Computed properties of Ni3Pd5Se8 (C2/m)

Ni3Pd5Se8 was built from PdTe (P63/mmc) by replacing Te by Se, then replacing 37.5% of the Pd by Ni in an ordered pattern.

How was it computed?
Structure relaxed by r2SCAN in the program VASP. Relaxed separately: PBEsol (VASP) and the machine-learned potential SevenNet-l3i5.

Computing times, on virtual CPUs of a shared Intel Xeon server
Method | k-points | One run
r2SCAN (VASP) | 6×5×5 | not given
r2SCAN (GPAW) | 6×5×5 | 24 min on 8 CPUs
PBEsol (VASP) | 6×5×5 | not given
SevenNet-l3i5 | n/a | 1 s on 1 CPU
One run is the wall time to compute the 16-atom cell from scratch, at fixed geometry with those k-points, plus any analysis of its bands, orbitals and charges, which differs between methods.

The properties listed below are for a state with no moment on Ni. The density of states is a broadened average over interpolated bands, and can be 20% or more from the value at the Fermi level itself.

Where are the atoms?
The crystal is monoclinic (C2/m). Its primitive cell in extended XYZ format, in Å:
16
Lattice="-0.303 0.1749 5.6564 7.739 -0.2712 -0.4157 -4.1043 6.5665 0.4157" pbc="T T T"
Ni 0 0 0
Ni 1.817 3.148 0
Ni -2.204 3.371 3.036
Pd -2.052 3.283 0.208
Pd 3.869 -0.136 -0.208
Pd -0.152 0.087 2.828
Pd 3.718 -0.048 2.62
Pd 1.666 3.235 2.828
Se -0.042 2.123 1.259
Se -2.283 5.423 1.819
Se 3.718 2.142 1.404
Se 1.766 5.275 1.211
Se 1.565 1.195 4.445
Se -0.387 4.328 4.253
Se 5.615 1.047 3.837
Se 3.374 4.348 4.397

What is known of its stability?
At 0 K, SevenNet-l3i5 finds it unstable, with imaginary vibration at the zone centre (down to 63i cm⁻¹). Its r2SCAN energy of mixing from PdSe and NiSe in the P63/mmc structure is +15 meV/atom.

What does the calculation predict?
Formation energy (eV/atom): r2SCAN gives −0.276, PBEsol gives −0.276, SevenNet-l3i5 gives −0.244
Volume per atom (Å³): r2SCAN gives 17.51, PBEsol gives 16.86, SevenNet-l3i5 gives 17.76
Density of states within 0.4 eV of E_F (states/eV per atom): r2SCAN gives 0.58, PBEsol gives 0.61

It has no band gap in r2SCAN, and the states at the Fermi level are mainly Pd d, Se p and Ni d.